Relaxed structures: NbVN2

Films of NbVN2 with (11-20) faces were cut to different thicknesses. Each has the bulk's composition, and bare surfaces. The in-plane lattice was held at the bulk's, and all atoms relaxed.

The (11-20) surface of NbVN2 (P-6m2), 4.3 Å film, relaxed in PBEsol (VASP):
12
Lattice="5.3034 0 0 0 4.9633 0 0 0 15.8649" pbc="T T F"
N 1.279 2.482 6.526
N 4.025 2.482 6.526
Nb 2.652 3.884 6.557
V 0 1.121 6.776
Nb 2.652 1.519 7.932
V 0 3.45 7.932
N 1.3 4.919 7.932
N 4.004 4.919 7.932
V 0 1.121 9.089
N 1.279 2.482 9.339
N 4.025 2.482 9.339
Nb 2.652 3.884 9.308

The (11-20) surface of NbVN2 (P-6m2), 5.7 Å film, relaxed in PBEsol (VASP):
16
Lattice="5.3034 0 0 0 4.9633 0 0 0 17.2973" pbc="T T F"
N 1.281 2.473 6.529
N 4.022 2.473 6.529
Nb 2.652 3.913 6.529
V 0 1.122 6.767
Nb 2.652 1.572 7.901
V 0 3.401 7.908
N 1.289 4.932 7.886
N 4.015 4.932 7.886
V 0 0.92 9.389
N 1.289 2.45 9.411
N 4.015 2.45 9.411
Nb 2.652 4.053 9.397
V 0 3.604 10.53
Nb 2.652 1.431 10.768
N 1.281 4.955 10.768
N 4.022 4.955 10.768

The (11-20) surface of NbVN2 (P-6m2), 7.2 Å film, relaxed in PBEsol (VASP):
20
Lattice="5.3034 0 0 0 4.9633 0 0 0 18.7298" pbc="T T F"
N 1.277 2.481 6.51
N 4.027 2.481 6.51
Nb 2.652 3.923 6.52
V 0 1.113 6.734
Nb 2.652 1.591 7.896
V 0 3.378 7.925
N 1.274 4.94 7.912
N 4.029 4.94 7.912
V 0 0.831 9.365
N 1.274 2.47 9.365
N 4.029 2.47 9.365
Nb 2.652 4.096 9.365
Nb 2.652 1.591 10.833
V 0 3.378 10.804
N 1.274 4.94 10.818
N 4.029 4.94 10.818
V 0 1.113 11.996
N 1.277 2.481 12.22
N 4.027 2.481 12.22
Nb 2.652 3.923 12.21

The (11-20) surface of NbVN2 (P-6m2), 8.6 Å film, relaxed in PBEsol (VASP):
24
Lattice="5.3034 0 0 0 4.9633 0 0 0 20.1622" pbc="T T F"
N 1.273 2.483 6.506
N 4.03 2.483 6.506
Nb 2.652 3.924 6.525
V 0 1.112 6.741
Nb 2.652 1.593 7.878
V 0 3.384 7.92
N 1.271 4.946 7.91
N 4.032 4.946 7.91
V 0 0.846 9.386
N 1.266 2.464 9.379
N 4.038 2.464 9.379
Nb 2.652 4.098 9.36
Nb 2.652 1.616 10.802
V 0 3.327 10.777
N 1.266 4.946 10.784
N 4.038 4.946 10.784
V 0 0.903 12.243
N 1.271 2.464 12.252
N 4.032 2.464 12.252
Nb 2.652 4.075 12.284
V 0 3.594 13.421
Nb 2.652 1.442 13.637
N 1.273 0.001 13.656
N 4.03 0.001 13.656
